Relaxed structures: AlNi

Biaxial strain was applied to AlNi in the (0001) plane. Positive strain is tensile. Indices refer to the conventional cell of the ordered crystal (R-3m). On the cubic axes of the simpler crystal in which Al and Ni aren't told apart, (0001) is of the type {111}. The atoms and the rest of the lattice relaxed, so that the only stress is the imposed one.

AlNi (R-3m), +1.5% biaxial strain in the (0001) plane, relaxed in PBEsol (VASP):
{"group": "R-3m", "cell": {"a": 2.742, "c": 11.489}, "sites": [["Al", "3a", 0, 0, 0], ["Ni", "3b", 0, 0, 0.5]]}

AlNi (R-3m), +3% biaxial strain in the (0001) plane, relaxed in PBEsol (VASP):
{"group": "R-3m", "cell": {"a": 2.782, "c": 11.397}, "sites": [["Al", "3a", 0, 0, 0], ["Ni", "3b", 0, 0, 0.5]]}

AlNi (R-3m), +4.5% biaxial strain in the (0001) plane, relaxed in PBEsol (VASP):
{"group": "R-3m", "cell": {"a": 2.823, "c": 11.305}, "sites": [["Al", "3a", 0, 0, 0], ["Ni", "3b", 0, 0, 0.5]]}

AlNi (R-3m), +4.5% biaxial strain in the (0001) plane, other dimensions held, relaxed in PBEsol (VASP):
{"group": "R-3m", "cell": {"a": 2.823, "c": 11.581}, "sites": [["Al", "3a", 0, 0, 0], ["Ni", "3b", 0, 0, 0.5]]}
